Computed properties of SnGePb6 (P-42m)

SnGePb6 was derived from SnGeSi6 (P-42m; itself made from GeSi7 by substitution) by replacing Si by Pb.

PBE: plane-wave DFT (our DFT code), gave the structure
PET-OMat-S: machine-learned potential, relaxed for itself
r2SCAN: meta-GGA DFT (our DFT code), relaxed for itself
LDA: plane-wave DFT (VASP), relaxed for itself

Computing times, on virtual CPUs of a shared Intel Xeon (Granite Rapids) server
Method | k-points | One run
PBE (our DFT code) | 6×6×6 | 2.9 min on 1 CPU
LDA (VASP) | 6×6×6 | not given
r2SCAN (our DFT code) | 6×6×6 | 3.5 min on 1 CPU
PET-OMat-S | n/a | under 1 s on 1 CPU
One run is the wall time to compute the 8-atom cell from scratch, at fixed geometry with those k-points, plus any analysis of its bands, orbitals and charges, which differs between methods.

The density of states is a broadened average over interpolated bands, and can be 20% or more from the value at the Fermi level itself.

The crystal is tetragonal (P-42m). Its primitive cell in extended XYZ format, in Å:
8
Lattice="6.822 0 0 0 6.822 0 0 0 6.9335" pbc="T T T"
Pb 1.645 1.645 1.625
Pb 0 3.411 3.467
Pb 3.411 0 3.467
Pb 5.177 1.645 5.308
Pb 5.177 5.177 1.625
Pb 1.645 5.177 5.308
Ge 0 0 0
Sn 3.411 3.411 0

Property | Method and value
Formation energy (eV/atom) | PBE gives 0.241, PET-OMat-S gives 0.256, LDA gives 0.281
Volume per atom (Å³) | PBE gives 40.34, PET-OMat-S gives 39.93, r2SCAN gives 38.54, LDA gives 36.93
Density of states at E_F (states/eV per atom) | PBE gives 0.28, r2SCAN gives 0.22, LDA gives 0.23
Highest phonon at Γ (cm⁻¹) | PBE gives 155, PET-OMat-S gives 158, r2SCAN gives 165

It has no band gap in PBE, and the states at the Fermi level are mainly Pb p.

At 0 K, PBE finds a vibration that is very soft or unstable. In PBE it is unstable against its elements.